Relaxed structures: CdHg2Se3

One point defect at a time was put into CdHg2Se3: Hg-on-Se antisite (next to 4 Hg); Hg vacancy (site 1 of 2). The perfect cell has 24 atoms. Its lattice was held, and the atoms relaxed.

A neutral Hg-on-Se antisite (next to 4 Hg) in CdHg2Se3 (P3m1), 24-atom cell, relaxed in r2SCAN:
{"group": "P3m1", "cell": {"a": 8.728, "c": 10.67}, "sites": [["Cd", "1c", "2/3", "1/3", 0.0046], ["Cd", "3d", 0.1692, 0.3384, 0.9987], ["Hg", "1a", 0, 0, 0.4428], ["Hg", "1a", 0, 0, 0.7212], ["Hg", "1b", "1/3", "2/3", 0.3383], ["Hg", "3d", 0.3324, 0.1662, 0.3285], ["Hg", "3d", 0.5052, 0.0104, 0.6577], ["Se", "1b", "1/3", "2/3", 0.0834], ["Se", "1c", "2/3", "1/3", 0.7531], ["Se", "3d", 0.1719, 0.3438, 0.7483], ["Se", "3d", 0.3307, 0.1654, 0.0755], ["Se", "3d", 0.5009, 0.0018, 0.4102]]}

A neutral Hg-on-Se antisite (next to 4 Hg) in CdHg2Se3 (P3m1), 24-atom cell, relaxed in PBE:
{"group": "P3m1", "cell": {"a": 8.83, "c": 10.796}, "sites": [["Cd", "1c", "2/3", "1/3", 0.0015], ["Cd", "3d", 0.1683, 0.3366, 0.9997], ["Hg", "1a", 0, 0, 0.4367], ["Hg", "1a", 0, 0, 0.7193], ["Hg", "1b", "1/3", "2/3", 0.334], ["Hg", "3d", 0.3399, 0.17, 0.3281], ["Hg", "3d", 0.5042, 0.0084, 0.6598], ["Se", "1b", "1/3", "2/3", 0.0811], ["Se", "1c", "2/3", "1/3", 0.7514], ["Se", "3d", 0.0005, 0.5003, 0.4121], ["Se", "3d", 0.1714, 0.3428, 0.7499], ["Se", "3d", 0.3321, 0.1661, 0.0757]]}

A neutral Hg vacancy (site 1 of 2) in CdHg2Se3 (P3m1), 24-atom cell, spin-polarized, relaxed in r2SCAN:
{"group": "P3m1", "cell": {"a": 8.728, "c": 10.67}, "sites": [["Cd", "1c", "2/3", "1/3", 0.9963], ["Cd", "3d", 0.1669, 0.3339, 0.9908], ["Hg", "1b", "1/3", "2/3", 0.3342], ["Hg", "3d", 0.0215, 0.5108, 0.6811], ["Hg", "3d", 0.3189, 0.1595, 0.3347], ["Se", "1a", 0, 0, 0.4349], ["Se", "1b", "1/3", "2/3", 0.0784], ["Se", "1c", "2/3", "1/3", 0.7458], ["Se", "3d", 0.1547, 0.3094, 0.7419], ["Se", "3d", 0.332, 0.166, 0.0807], ["Se", "3d", 0.501, 0.002, 0.4185]]}

A neutral Hg vacancy (site 1 of 2) in CdHg2Se3 (P3m1), 24-atom cell, spin-polarized, relaxed in PBE:
{"group": "P3m1", "cell": {"a": 8.83, "c": 10.796}, "sites": [["Cd", "1c", "2/3", "1/3", 0.9964], ["Cd", "3d", 0.1673, 0.3346, 0.9915], ["Hg", "1b", "1/3", "2/3", 0.3349], ["Hg", "3d", 0.0199, 0.51, 0.6802], ["Hg", "3d", 0.3198, 0.1599, 0.3338], ["Se", "1a", 0, 0, 0.4321], ["Se", "1b", "1/3", "2/3", 0.0795], ["Se", "1c", "2/3", "1/3", 0.7465], ["Se", "3d", 0.1561, 0.3122, 0.7435], ["Se", "3d", 0.3322, 0.1661, 0.08], ["Se", "3d", 0.501, 0.002, 0.4187]]}
